Relaxed structures: TaWMoP3

In TaWMoP3, every P atom was replaced by N or As. Each began in the structure of TaWMoP3, and the atoms and the lattice relaxed within its symmetry.

TaWMoP3 (R3), relaxed in LAK (VASP):
{"group": "R3", "cell": {"a": 5.693, "c": 9.722}, "sites": [["Mo", "3a", 0, 0, 0.9995], ["P", "9b", 0.0007, 0.6704, 0.1666], ["Ta", "3a", 0, 0, 0.6669], ["W", "3a", 0, 0, 0.3337]]}

TaWMoN3 (R3), relaxed in LAK (VASP):
{"group": "R3", "cell": {"a": 5.047, "c": 8.656}, "sites": [["Mo", "3a", 0, 0, 0.0002], ["N", "9b", 0.0002, 0.672, 0.4999], ["Ta", "3a", 0, 0, 0.6676], ["W", "3a", 0, 0, 0.3327]]}

TaWMoAs3 (R3), relaxed in PBEsol (our DFT code):
{"group": "R3", "cell": {"a": 5.776, "c": 10.114}, "sites": [["As", "9b", 0.0032, 0.6671, 0.8333], ["Mo", "3a", 0, 0, 0.9992], ["Ta", "3a", 0, 0, 0.6666], ["W", "3a", 0, 0, 0.3342]]}

TaWMoAs3 (R3), relaxed in LAK (VASP):
{"group": "R3", "cell": {"a": 5.88, "c": 10.187}, "sites": [["As", "9b", 0.0005, 0.67, 0.1666], ["Mo", "3a", 0, 0, 0.9994], ["Ta", "3a", 0, 0, 0.6669], ["W", "3a", 0, 0, 0.3338]]}

TaWMoAs3 (R3), held on the lattice of TaWMoP3, relaxed in r2SCAN (our DFT code):
{"group": "R3", "cell": {"a": 5.653, "c": 9.671}, "sites": [["As", "9b", 0.0034, 0.6676, 0.8333], ["Mo", "3a", 0, 0, 0.9994], ["Ta", "3a", 0, 0, 0.6665], ["W", "3a", 0, 0, 0.3342]]}

TaWMoAs3 (R3), held on the lattice of TaWMoP3, relaxed in PBEsol (our DFT code):
{"group": "R3", "cell": {"a": 5.604, "c": 9.661}, "sites": [["As", "9b", 0.0038, 0.668, 0.8333], ["Mo", "3a", 0, 0, 0.9992], ["Ta", "3a", 0, 0, 0.6663], ["W", "3a", 0, 0, 0.3345]]}

TaWMoAs3 (R3), held on the lattice of TaWMoP3, relaxed in LAK (VASP):
{"group": "R3", "cell": {"a": 5.693, "c": 9.722}, "sites": [["As", "9b", 0.0036, 0.6671, 0.8333], ["Mo", "3a", 0, 0, 0.9992], ["Ta", "3a", 0, 0, 0.6666], ["W", "3a", 0, 0, 0.3342]]}
